Li3Fe3PtO8 (R-3m)

This crystal was built from Li3Fe3NiO8 (R-3m) by replacing Ni by Pt.

VASP relaxed the cell in r2SCAN, with PBE PAW potentials (Li_sv, O, Fe, Pt), a 520 eV cutoff, Gaussian smearing of 0.1 eV. That geometry also served for the hybrid HSE06 (VASP). A copy was also relaxed with PBEsol (Quantum ESPRESSO).

Computing times, on virtual CPUs of a shared Intel Xeon server
Method | k-points | One run
r2SCAN (VASP) | 7×7×7 | not given
PBEsol (Quantum ESPRESSO) | 7×7×7 | 2.3 min on 16 CPUs
rSCAN (GPAW) | 7×7×7 | not given
HSE06 (VASP) | 4×4×4 | not given
One run is the wall time to compute the 15-atom cell from scratch, at fixed geometry with those k-points, plus any analysis of its bands, orbitals and charges, which differs between methods.

Spin-orbit coupling is left out of the properties listed below, though the crystal holds Pt. The density of states is a broadened average over interpolated bands, and can be 20% or more from the value at the Fermi level itself. Bulk Li3Fe3PtO8 was computed with parallel spins. At its relaxed geometry under PBEsol, one antiparallel start ends about 50 meV per magnetic atom lower, so the moment, gap and stability given are not the ground state's.

Band gap (eV): r2SCAN gives 0.60, HSE06 gives 2.44, PBEsol gives 0.00
Formation energy (eV/atom): r2SCAN gives −1.641, PBEsol gives −1.364
Spin moment per atom (μB): r2SCAN gives 1.00, HSE06 gives 1.00, PBEsol gives 0.96
Volume per atom (Å³): r2SCAN gives 9.90, PBEsol gives 9.83
Density of states within 0.4 eV of E_F (states/eV per atom): PBEsol gives 0.39

In r2SCAN the valence edge is mainly O p and Fe d; the conduction edge is mainly Fe d. In VASP, PBEsol gives a density of states within 0.4 eV of E_F of 0.49 states/eV per atom (while in Quantum ESPRESSO it gives 0.39 states/eV per atom).

At 0 K, the machine-learned potential PET-OMat-S finds no imaginary vibration at the zone centre.

Trigonal, R-3m (No. 166, hexagonal axes), with a = 5.954 Å, c = 14.513 Å
Li 9d (0, 1/2, 1/2)
O 6c (0, 0, 0.2566), 18h (0.1649, 0.3298, 0.0753)
Fe 9e (0, 1/2, 0)
Pt 3a (0, 0, 0)